Relaxed structures: RuFe3C4

Biaxial strain was applied to RuFe3C4 in the (11-20) plane. Positive strain is tensile. Indices refer to the conventional cell of the ordered crystal (R3). On the cubic axes of the simpler crystal in which Fe and Ru aren't told apart, (11-20) is of the type {110}. The atoms and the rest of the lattice relaxed, so that the only stress is the imposed one.

RuFe3C4 (R3), -0.75% biaxial strain in the (11-20) plane, relaxed in LDA (VASP):
8
Lattice="0.0664 -2.8492 2.9257 -4.0648 0.0002 -0.0004 0.0657 -2.8507 -2.9272" pbc="T T T"
C -1.165 -2.913 -1.877
Fe -3.694 -1.859 -1.494
Fe -0.188 -4.278 -0.998
C -2.726 -3.948 -0.003
Ru -1.611 -2.343 0.003
C -3.358 -1.401 0.32
C -0.696 -3.232 1.557
Fe -2.292 -2.826 2.485

RuFe3C4 (R3), -1.5% biaxial strain in the (11-20) plane, relaxed in LDA (VASP):
8
Lattice="0.0661 -2.8257 2.9319 -4.0341 0.0002 -0.0007 0.065 -2.8312 -2.9372" pbc="T T T"
C -1.17 -2.887 -1.887
Fe -3.648 -1.863 -1.503
Fe -0.195 -4.245 -0.991
C -2.702 -3.909 -0.008
Ru -1.585 -2.314 0.004
C -3.342 -1.392 0.325
C -0.684 -3.215 1.56
Fe -2.284 -2.801 2.475

RuFe3C4 (R3), -2.25% biaxial strain in the (11-20) plane, relaxed in LDA (VASP):
8
Lattice="0.066 -2.8032 2.94 -4.0034 0.0002 -0.0013 0.0641 -2.8106 -2.9469" pbc="T T T"
C -1.176 -2.86 -1.896
Fe -3.604 -1.864 -1.512
Fe -0.202 -4.212 -0.982
C -2.679 -3.872 -0.012
Ru -1.56 -2.285 0.008
C -3.326 -1.384 0.33
C -0.672 -3.198 1.564
Fe -2.275 -2.779 2.466

RuFe3C4 (R3), -2.25% biaxial strain in the (11-20) plane, other dimensions held, relaxed in LDA (VASP):
8
Lattice="0.065 -2.8069 2.9194 -4.0034 0.0002 0 0.065 -2.8069 -2.9194" pbc="T T T"
C -1.174 -2.86 -1.885
Fe -3.6 -1.873 -1.495
Fe -0.211 -4.21 -0.954
C -2.673 -3.869 -0.002
Ru -1.559 -2.276 0.009
C -3.326 -1.382 0.34
C -0.666 -3.203 1.552
Fe -2.284 -2.782 2.437
